Trigonal Au3SnBi3 from first principles

The starting structure is a calculated one from the Alexandria database (agm005906638).

Structure relaxed by PBEsol in our DFT code. Also run on that structure: the hybrid HSE06 (our DFT code). Relaxed separately: the machine-learned potential MACE-MPA-0 and r2SCAN (our DFT code).

Computing times, on virtual CPUs of a shared AMD EPYC server
Method | k-points | One run
PBEsol (our DFT code) | 4×4×4 | 36 s on 1 CPU
MS-B86bl (VASP) | 4×4×4 | not given
r2SCAN (our DFT code) | 4×4×4 | 47 s on 1 CPU
HSE06 (our DFT code) | 4×4×4 | 81 s on 8 CPUs
HSE12s (our DFT code) | 4×4×4 | 58 s on 8 CPUs
MACE-MPA-0 | n/a | under 1 s on 1 CPU
One run is the wall time to compute the 14-atom cell from scratch, at fixed geometry with those k-points, plus any analysis of its bands, orbitals and charges, which differs between methods.

PBEsol: This metal's phonons change too much with the k-mesh or smearing to give. HSE06 tends to make a metal's bands too wide and its moments too large, so a GGA is often nearer to measurement. The density of states is a broadened average over interpolated bands, and can be 20% or more from the value at the Fermi level itself.

The crystal is trigonal (R-3). Its primitive cell in POSCAR format:
Au3SnBi3
1.0
4.2724 2.4666 5.6431
-4.2724 2.4666 5.6431
0 -4.9333 5.6431
Sn Au Bi
2 6 6
Direct
0.3257 0.3257 0.3257
0.6743 0.6743 0.6743
0.0772 0.4803 0.6611
0.9228 0.5197 0.3389
0.6611 0.0772 0.4803
0.3389 0.9228 0.5197
0.4803 0.6611 0.0772
0.5197 0.3389 0.9228
0.119 0.8394 0.3303
0.881 0.1606 0.6697
0.3303 0.119 0.8394
0.6697 0.881 0.1606
0.8394 0.3303 0.119
0.1606 0.6697 0.881

Property | PBEsol | HSE06 | MACE-MPA-0 | r2SCAN
Formation energy (eV/atom) | −0.015 | n/a | −0.039 | 0.052
Volume per atom (Å³) | 25.49 | n/a | 26.87 | 26.72
Density of states within 0.4 eV of E_F (states/eV per atom) | 0.47 | 0.40 | n/a | 0.47

It has no band gap in PBEsol. It has none in HSE06 or HSE12s either.

At 0 K, PBEsol finds it unstable against strain.